Relaxed structures: In2GaSb3

In In2GaSb3, one In atom in 8 (site 1 of 2) was replaced by Sn or Pb. All runs used one cell of 24 atoms, in which the atoms and the lattice relaxed.

Sn substituting for In (site 1 of 2) in In2GaSb3 (P3m1), 1 in 8, relaxed in PBEsol (VASP):
{"group": "P3m1", "cell": {"a": 9.059, "c": 11.148}, "sites": [["Ga", "1c", "2/3", "1/3", 0.0012], ["Ga", "3d", 0.1678, 0.3356, 0.9982], ["In", "1b", "1/3", "2/3", 0.3262], ["In", "3d", 0.0046, 0.5023, 0.6771], ["In", "3d", 0.332, 0.166, 0.327], ["Sb", "1a", 0, 0, 0.9292], ["Sb", "1b", "1/3", "2/3", 0.5798], ["Sb", "1c", "2/3", "1/3", 0.2402], ["Sb", "3d", 0.1665, 0.333, 0.2371], ["Sb", "3d", 0.339, 0.1695, 0.5816], ["Sb", "3d", 0.5005, 0.001, 0.9295], ["Sn", "1a", 0, 0, 0.672]]}

Pb substituting for In (site 1 of 2) in In2GaSb3 (P3m1), 1 in 8, relaxed in PBEsol (VASP):
{"group": "P3m1", "cell": {"a": 9.074, "c": 11.173}, "sites": [["Ga", "1c", "2/3", "1/3", 0.9978], ["Ga", "3d", 0.1678, 0.3357, 0.0011], ["In", "1b", "1/3", "2/3", 0.3303], ["In", "3d", 0.003, 0.5015, 0.6758], ["In", "3d", 0.3347, 0.1673, 0.3253], ["Pb", "1a", 0, 0, 0.6718], ["Sb", "1a", 0, 0, 0.9375], ["Sb", "1b", "1/3", "2/3", 0.5825], ["Sb", "1c", "2/3", "1/3", 0.235], ["Sb", "3d", 0.1673, 0.3347, 0.2395], ["Sb", "3d", 0.3468, 0.1734, 0.578], ["Sb", "3d", 0.5001, 0.0001, 0.9287]]}
